Monoclinic MnVO4 from first principles

The starting structure is that of VO2 (P2_1/c), with half of the V replaced by Mn in one ordered arrangement.

PBE: plane-wave DFT (VASP), gave the structure
MACE-MPA-0: machine-learned potential, relaxed for itself

Computing times, on virtual CPUs of a shared server
Method | k-points | One run
PBE (VASP) | 7×7×7 | 4.5 min on 6 CPUs
MACE-MPA-0 | n/a | under 1 s on 1 CPU
One run is the wall time to compute the 12-atom cell from scratch, at fixed geometry with those k-points, plus any analysis of its bands, orbitals and charges, which differs between methods.

The density of states is a broadened average over interpolated bands, and can be 20% or more from the value at the Fermi level itself. PBE often misses the gap of magnetic compounds like this one. The formation energy's elemental references include antiferromagnetic fcc Mn. Bulk MnVO4 was computed with parallel spins. At its relaxed geometry under PBE, one antiparallel start ends within 15 meV per magnetic atom, so the true order is left open.

The crystal is monoclinic (P21/c). Its primitive cell in POSCAR format:
MnVO4
1.0
5.358 0 -0.1486
0 4.539 0
-2.1462 0 4.9506
O V Mn
8 2 2
Direct
0.0931 0.4405 0.4007
0.9012 0.9451 0.0975
0.9012 0.0549 0.5975
0.0931 0.5595 0.9007
0.4069 0.9405 0.5993
0.5988 0.4451 0.9025
0.5988 0.5549 0.4025
0.4069 0.0595 0.0993
0.75 0.75 0.75
0.75 0.25 0.25
0.25 0.25 0.75
0.25 0.75 0.25

At 0 K, MACE-MPA-0 finds it unstable, with imaginary vibration at the zone centre (down to 189i cm⁻¹).

Property | PBE | MACE-MPA-0
Formation energy (eV/atom) | −2.043 | n/a
Spin moment per atom (μB) | 0.67 | n/a
Volume per atom (Å³) | 9.91 | 10.70
Bulk modulus (GPa) | n/a | 140
Density of states within 0.4 eV of E_F (states/eV per atom) | 0.36 | n/a

It has no band gap in PBE, and the states at the Fermi level are mainly V d and Mn d.